Magnetic moments of Ca3FeCoO6 (R-3c)

The starting structure is that of Ca3ZnMnO6 (R-3c), with Zn replaced by Co, and Mn replaced by Fe.

VASP relaxed the atoms and the lattice in PBE+U, with PBE PAW potentials (O, Ca_pv, Fe_pv, Co), a 520 eV cutoff, Gaussian smearing of 0.05 eV, U = 5.3 eV on Fe d, U = 3.32 eV on Co d and 4×4×4 k-points along the computed cell's own vectors. r2SCAN was run once at that geometry, with no U, from the same starting spins. The spins are collinear and spin–orbit coupling is left out, so no moment has an orbital part. An atom's moment is the part within a sphere round it, so the atoms' moments needn't add up to the cell's. In a test, such moments on V to Ni lay typically 0.2 to 0.4 μB from measured ordered moments. In a test, a search of spin orders like the one below ended with antiparallel spins for three in four known antiferromagnets, and with parallel ones for seven in eight ferromagnets.

Computing times, on virtual CPUs of a shared Intel Xeon server
Method | k-points | Work | Runs | Total CPU time
PBE+U (VASP) | 4×4×4 | 1 cell of 22 atoms, relaxed | 15 | 7.8 h
r2SCAN (VASP) | 4×4×4 | 1 cell of 22 atoms, fixed geometry | 1 | 2.1 h
A total includes any relaxation, mostly from another method's geometry, and further runs for band edges, spin states, other properties or references, whose cells and meshes can differ.

The PBE+U formation energy is against the pure elements, each relaxed by the same method but with no U on Fe or Co. It includes the fitted corrections of Wang et al. (2021) that the Materials Project uses: −0.687 eV for each O, −2.256 eV for each Fe and −1.638 eV for each Co. In a test on known compounds, such values lay typically 0.05 eV per atom from measured enthalpies, and over 0.18 in one case of ten. It doesn't show whether the crystal is stable against other compounds.

The crystal is trigonal (R-3c). Its 22-atom cell in JSON:
{"lattice_angstrom": [[4.654, 2.687, 3.5344], [-4.654, 2.687, 3.5344], [0.0, -5.374, 3.5344]], "species": ["O", "O", "O", "O", "O", "O", "O", "O", "O", "O", "O", "O", "Ca", "Ca", "Ca", "Ca", "Ca", "Ca", "Fe", "Fe", "Co", "Co"], "fractional": [[0.2035, 0.4005, 0.5392], [0.7965, 0.5995, 0.4608], [0.5995, 0.4608, 0.7965], [0.4608, 0.7965, 0.5995], [0.0392, 0.9005, 0.7035], [0.9005, 0.7035, 0.0392], [0.2965, 0.9608, 0.0995], [0.0995, 0.2965, 0.9608], [0.9608, 0.0995, 0.2965], [0.5392, 0.2035, 0.4005], [0.4005, 0.5392, 0.2035], [0.7035, 0.0392, 0.9005], [0.614, 0.886, 0.25], [0.114, 0.75, 0.386], [0.75, 0.386, 0.114], [0.386, 0.114, 0.75], [0.886, 0.25, 0.614], [0.25, 0.614, 0.886], [0.5, 0.5, 0.5], [0.0, 0.0, 0.0], [0.75, 0.75, 0.75], [0.25, 0.25, 0.25]]}

Spin moments in μB, in the same order of atoms:
PBE+U: 0.24 0.24 0.24 0.24 0.24 0.24 0.24 0.24 0.24 0.24 0.24 0.24 0.03 0.03 0.03 0.03 0.03 0.03 4.23 4.23 2.96 2.96
r2SCAN: 0.27 0.27 0.27 0.27 0.27 0.27 0.27 0.27 0.27 0.27 0.27 0.27 0.03 0.03 0.03 0.03 0.03 0.03 4.02 4.02 2.91 2.91

Net spin moment of the 22-atom cell: PBE+U gives 18.00 μB, r2SCAN gives 17.76 μB
Formation energy: PBE+U gives −2.449 eV/atom
Volume: PBE+U gives 12.05 Å³ per atom

In PBE+U the state given has parallel spins, and a gap at the computed k-points. Its spins started with sizes of 5 μB on Fe and 4 μB on Co. The crystal was first relaxed from a start with parallel spins, and two other patterns of signs were then tried at that geometry. The first state is the one given. The nearest other had antiparallel spins that don't cancel, with a net moment of 10.00 μB for this cell, and lay 3 meV per atom of Co or Fe above it. So small a difference leaves the true order open. The same was done from low starting moments on Co, which ended 69 meV per atom higher, with no moment on Co. The relaxation kept the symmetry of the atoms and their starting spins. Any distortions of under 0.02 Å were then averaged out.